TiPdSi2 (Pmn21)

The starting structure is that of TiSi (Pnma), with half of the Ti replaced by Pd in one ordered arrangement.

GPAW relaxed the cell in PBE, with GPAW's PBE PAW data sets, plane waves to 550 eV, Gaussian smearing of 0.1 eV. A copy was also relaxed with the machine-learned potential PET-OMat-S.

Computing times, on virtual CPUs of a shared server
Method | k-points | One run
PBE (GPAW) | 10×6×7 | 1.7 min on 6 CPUs
rSCAN (GPAW) | 10×6×7 | 4.4 min on 8 CPUs
PET-OMat-S | n/a | under 1 s on 1 CPU
One run is the wall time to compute the 8-atom cell from scratch, at fixed geometry with those k-points, plus any analysis of its bands, orbitals and charges, which differs between methods.

The density of states is a broadened average over interpolated bands, and can be 20% or more from the value at the Fermi level itself.

data_TiPdSi2
_symmetry_space_group_name_H-M 'Pmn21'
_symmetry_Int_Tables_number 31
_cell_length_a 3.921
_cell_length_b 5.875
_cell_length_c 5.087
_cell_angle_alpha 90
_cell_angle_beta 90
_cell_angle_gamma 90
loop_
_atom_site_label
_atom_site_fract_x
_atom_site_fract_y
_atom_site_fract_z
Si1 0 0.1816 0.8548
Si2 0 0.7097 0.6434
Ti1 0 0.5837 0.1365
Pd1 0 0.0951 0.3653

At 0 K, local-orbital PBE in the program CP2K finds no imaginary vibration at the zone centre.

Formation energy (eV/atom): PBE gives −0.506, PET-OMat-S gives −0.522
Volume per atom (Å³): PBE gives 14.65, PET-OMat-S gives 14.54
Bulk modulus (GPa): PET-OMat-S gives 147
Density of states at E_F (states/eV per atom): PBE gives 0.44
Shear modulus (GPa): PET-OMat-S gives 50
Highest phonon at Γ (cm⁻¹): PET-OMat-S gives 373

It has no band gap in PBE.